Crystal record: Zr8Al3In (Imm2)

This crystal was modelled from Zr2In (P63/mmc) by replacing 75% of the In by Al in an ordered pattern.

Our DFT code relaxed the cell in r2SCAN, with our DFT code's soft PAW datasets, plane waves to 500 eV, Gaussian smearing of 0.1 eV. A copy was also relaxed with PBEsol (our DFT code), the machine-learned potential MACE-MPA-0 and N12 (VASP).

Computing times, on virtual CPUs of a shared Intel Xeon server
Method | k-points | One run
r2SCAN (our DFT code) | 6×6×6 | 3.4 min on 2 CPUs
PBEsol (our DFT code) | 6×6×6 | 7.8 min on 1 CPU
N12 (VASP) | 6×6×6 | not given
r2SCAN+SOC (our DFT code) | 6×6×6 | 10 min on 2 CPUs
MACE-MPA-0 | n/a | under 1 s on 1 CPU
One run is the wall time to compute the 12-atom cell from scratch, at fixed geometry with those k-points, plus any analysis of its bands, orbitals and charges, which differs between methods.

N12 is a nonseparable gradient functional of the Minnesota family, fitted to molecules and solids. The density of states is a broadened average over interpolated bands, and can be 20% or more from the value at the Fermi level itself.

{"space_group": "Imm2 (No. 44)", "abc_angstrom": [4.942, 11.928, 8.559], "angles": [90, 90, 90], "sites": [["Zr", "4d", 0, 0.372, 0.9951], ["Zr", "4d", 0, 0.1272, 0.0061], ["Zr", "4d", 0, 0.2469, 0.3335], ["Zr", "2b", 0.5, 0, 0.1727], ["Zr", "2a", 0, 0, 0.6593], ["Al", "2a", 0, 0, 0.3316], ["In", "2b", 0, 0.5, 0.3339], ["Al", "4d", 0, 0.2487, 0.6666]]}

Property | r2SCAN | PBEsol | MACE-MPA-0 | N12
Formation energy (eV/atom) | −0.387 | −0.353 | −0.330 | −0.351
Volume per atom (Å³) | 21.02 | 20.38 | 20.91 | 20.70
Bulk modulus (GPa) | 107 | 110 | 106 | n/a
Density of states within 0.4 eV of E_F (states/eV per atom) | 0.87 | 0.95 | n/a | 0.96
Shear modulus (GPa) | 55 | 54 | 52 | n/a
Debye temperature from elasticity (K) | 362 | 358 | 350 | n/a

It has no band gap in r2SCAN, and the states at the Fermi level are mainly Zr d.

At 0 K, PBEsol finds no imaginary vibration at the zone centre. Its r2SCAN energy of mixing from Zr2In and Zr2Al in the P63/mmc structure is +3 meV/atom.